Relaxed structures: Na2NiO2

One point defect at a time was put into Na2NiO2: O vacancy; Ni vacancy; Na-on-Ni antisite. The perfect cell has 35 atoms. Its lattice was held, and the atoms relaxed.

A neutral O vacancy in Na2NiO2 (P-3m1), 35-atom cell, spin-polarized, relaxed in PBEsol (VASP):
{"group": "P3", "cell": {"a": 8.117, "c": 8.326}, "sites": [["Na", "1b", "1/3", "2/3", 0.2973], ["Na", "1c", "2/3", "1/3", 0.7316], ["Na", "3d", 0.0606, 0.2468, 0.2859], ["Na", "3d", 0.0929, 0.4745, 0.708], ["Na", "3d", 0.2372, 0.1813, 0.7186], ["Na", "3d", 0.4818, 0.3883, 0.2778], ["Ni", "1a", 0, 0, 0.011], ["Ni", "3d", 0.1472, 0.7124, 0.9964], ["Ni", "3d", 0.4251, 0.141, 0.0008], ["O", "1c", "2/3", "1/3", 0.1166], ["O", "3d", 0.0635, 0.2498, 0.8822], ["O", "3d", 0.1179, 0.4938, 0.1066], ["O", "3d", 0.2412, 0.1793, 0.1307], ["O", "3d", 0.4658, 0.3855, 0.8801]]}

A neutral Ni vacancy in Na2NiO2 (P-3m1), 35-atom cell, spin-polarized, relaxed in PBEsol (VASP):
34
Lattice="1.534 7.9708 0 6.1359 -5.3138 0 0 0 -8.3264" pbc="T T T"
Ni 4.536 2.639 -8.284
Ni 1.531 2.714 -8.282
Ni 3.097 5.28 -8.282
O 6.079 -3.241 -7.375
O 1.802 -0.996 -7.371
O 4.587 -0.883 -7.442
O 5.883 1.586 -7.371
O 3.157 1.811 -7.247
O 1.506 4.325 -7.25
O 4.507 4.502 -7.249
Na 1.409 0.858 -6.302
Na 6.206 3.464 -6.303
Na 1.549 6.314 -6.303
Na 3.139 -1.794 -5.825
Na 6.103 -1.681 -5.837
Na 4.523 0.828 -5.827
Na 3.058 3.545 -5.845
Na 4.581 -0.885 -2.466
Na 3.118 1.833 -2.479
Na 1.535 4.345 -2.472
Na 4.502 4.454 -2.484
Na 6.094 -3.654 -2.002
Na 1.436 -0.805 -2.004
Na 6.232 1.803 -2.008
O 3.135 -1.842 -1.06
O 6.132 -1.663 -1.059
O 4.487 0.849 -1.06
O 1.76 1.074 -0.936
O 3.053 3.545 -0.865
O 5.839 3.657 -0.939
O 1.561 5.902 -0.933
Ni 4.544 -2.62 -0.027
Ni 6.112 -0.053 -0.025
Ni 3.106 0.022 -0.024

A neutral Na-on-Ni antisite in Na2NiO2 (P-3m1), 35-atom cell, spin-polarized, relaxed in PBEsol (VASP):
{"group": "P-3", "cell": {"a": 8.117, "c": 8.326}, "sites": [["Na", "1a", 0, 0, 0], ["Na", "2d", "1/3", "2/3", 0.2837], ["Na", "6g", 0.0463, 0.2317, 0.2807], ["Na", "6g", 0.0969, 0.494, 0.707], ["Ni", "6g", 0.1416, 0.7125, 0.0016], ["O", "2d", "1/3", "2/3", 0.8909], ["O", "6g", 0.0513, 0.2664, 0.8712], ["O", "6g", 0.095, 0.4733, 0.1191]]}
